Orthorhombic Li4AuNiO5 from first principles

The starting structure is that of Na4AuCoO5 (Cmcm), with Co replaced by Ni, and Na replaced by Li.

VASP relaxed the atoms and the lattice in PBE+U, with PBE PAW potentials (Li_sv, O, Ni_pv, Au), a 520 eV cutoff, Gaussian smearing of 0.05 eV, U = 6.2 eV on Ni d and 5×5×2 k-points along the computed cell's own vectors. r2SCAN was run once at that geometry, with no U, from the same starting spins. The spins are collinear and spin–orbit coupling is left out, so no moment has an orbital part. An atom's moment is the part within a sphere round it, so the atoms' moments needn't add up to the cell's. In a test, such moments on V to Ni lay typically 0.2 to 0.4 μB from measured ordered moments. In a test, a search of spin orders like the one below ended with antiparallel spins for three in four known antiferromagnets, and with parallel ones for seven in eight ferromagnets.

Computing times, on virtual CPUs of a shared server
Method | k-points | Work | Runs | Total CPU time
PBE+U (VASP) | 5×5×2 | 1 cell of 22 atoms, relaxed | 14 | 2.8 h
r2SCAN (VASP) | 5×5×2 | 1 cell of 22 atoms, fixed geometry | 1 | 39 min
A total includes any relaxation, mostly from another method's geometry, and further runs for band edges, spin states, other properties or references, whose cells and meshes can differ.

The PBE+U formation energy is against the pure elements, each relaxed by the same method but with no U on Ni. It includes the fitted corrections of Wang et al. (2021) that the Materials Project uses: −0.687 eV for each O and −2.541 eV for each Ni. In a test on known compounds, such values lay typically 0.05 eV per atom from measured enthalpies, and over 0.18 in one case of ten. It doesn't show whether the crystal is stable against other compounds.

The crystal is orthorhombic (Cmcm). Its 22-atom cell in JSON:
{"lattice_angstrom": [[4.6094, -2.4699, 0.0], [4.6094, 2.4699, 0.0], [0.0, 0.0, 10.0962]], "species": ["Li", "Li", "Li", "Li", "Li", "Li", "Li", "Li", "O", "O", "O", "O", "O", "O", "O", "O", "O", "O", "Ni", "Ni", "Au", "Au"], "fractional": [[0.0734, 0.2961, 0.25], [0.7039, 0.9266, 0.25], [0.7021, 0.7021, 0.0], [0.7021, 0.7021, 0.5], [0.2979, 0.2979, 0.0], [0.9266, 0.7039, 0.75], [0.2979, 0.2979, 0.5], [0.2961, 0.0734, 0.75], [0.6566, 0.0431, 0.6126], [0.9569, 0.3434, 0.8874], [0.0431, 0.6566, 0.3874], [0.0431, 0.6566, 0.1126], [0.6964, 0.3036, 0.25], [0.3036, 0.6964, 0.75], [0.3434, 0.9569, 0.3874], [0.9569, 0.3434, 0.6126], [0.3434, 0.9569, 0.1126], [0.6566, 0.0431, 0.8874], [0.3195, 0.6805, 0.25], [0.6805, 0.3195, 0.75], [0.0, 0.0, 0.0], [0.0, 0.0, 0.5]]}

Spin moments in μB, in the same order of atoms:
PBE+U: 0.00 0.00 0.00 0.00 0.00 0.00 0.00 0.00 −0.07 −0.07 0.07 0.07 0.51 −0.51 0.07 −0.07 0.07 −0.07 1.87 −1.87 0.00 0.00
r2SCAN: 0.00 0.00 0.00 0.00 0.00 0.00 0.00 0.00 −0.11 −0.11 0.11 0.11 0.52 −0.52 0.11 −0.11 0.11 −0.11 1.84 −1.84 0.00 0.00

Property | Method and value
Net spin moment of the 22-atom cell | PBE+U gives 0.00 μB, r2SCAN gives 0.00 μB
Formation energy | PBE+U gives −1.543 eV/atom
Volume | PBE+U gives 10.45 Å³ per atom

In PBE+U the state given has antiparallel spins that cancel, and a gap at the computed k-points. Its spins started with sizes of 1 μB on Ni. The crystal was first relaxed from a start with parallel spins, and one other pattern of signs was then tried at that geometry. That lay 13 meV per atom of Ni below the first state, so it was relaxed in its turn and is the one given. The first had parallel spins, with a net moment of 6.00 μB for this cell. An order that wasn't tried may lie lower. The relaxation kept the symmetry of the atoms and their starting spins. Any distortions of under 0.02 Å were then averaged out.